Crystal record: Y2GaAlO6 (Cm)

Y2GaAlO6 was modelled from Sc2GaAlO6 (Cm; itself made from Al2O3 by substitution) by replacing Sc by Y.

PBEsol: plane-wave DFT (Quantum ESPRESSO), gave the structure
SevenNet-l3i5+D3(BJ): machine-learned potential, relaxed for itself
r2SCAN: meta-GGA DFT (VASP), at the PBEsol geometry

Computing times, on virtual CPUs of a shared server
Method | k-points | One run
PBEsol (Quantum ESPRESSO) | 9×4×9 | 2.4 min on 6 CPUs
r2SCAN (VASP) | 9×4×9 | not given
SevenNet-l3i5+D3(BJ) | n/a | under 1 s on 1 CPU
One run is the wall time to compute the 10-atom cell from scratch, at fixed geometry with those k-points, plus any analysis of its bands, orbitals and charges, which differs between methods.

A machine-learned potential finds that this structure, once disturbed, distorts and gains at least 52 meV per atom.

The crystal is monoclinic (Cm). Its primitive cell in POSCAR format:
Y2GaAlO6
1.0
0 3.1964 0
-1.4338 0 6.691
5.6561 -1.5982 -0.1582
O Al Y Ga
6 1 2 1
Direct
0.2223 0.1603 0.4446
0.7792 0.8351 0.5584
0.5051 0.2128 0.0102
0.491 0.7806 0.9821
0.8409 0.4842 0.6817
0.1655 0.5277 0.331
0.3362 0.6448 0.6725
0.1216 0.8345 0.2433
0.8744 0.1637 0.7488
0.6637 0.3565 0.3274

Y has 6 O at 2.15 to 2.39 Å; Al has 6 O at 1.78 to 2.25 Å; Ga has 6 O at 1.83 to 2.28 Å.

Band gap (eV): PBEsol gives 3.83, r2SCAN gives 4.57
Formation energy (eV/atom): PBEsol gives −2.940, SevenNet-l3i5+D3(BJ) gives −2.915
Volume per atom (Å³): PBEsol gives 12.02, SevenNet-l3i5+D3(BJ) gives 12.19

In PBEsol the gap is direct; the valence edge is mainly O p.

At 0 K, SevenNet-l3i5+D3(BJ) finds it unstable, with imaginary vibration at the zone centre (down to 74i cm⁻¹).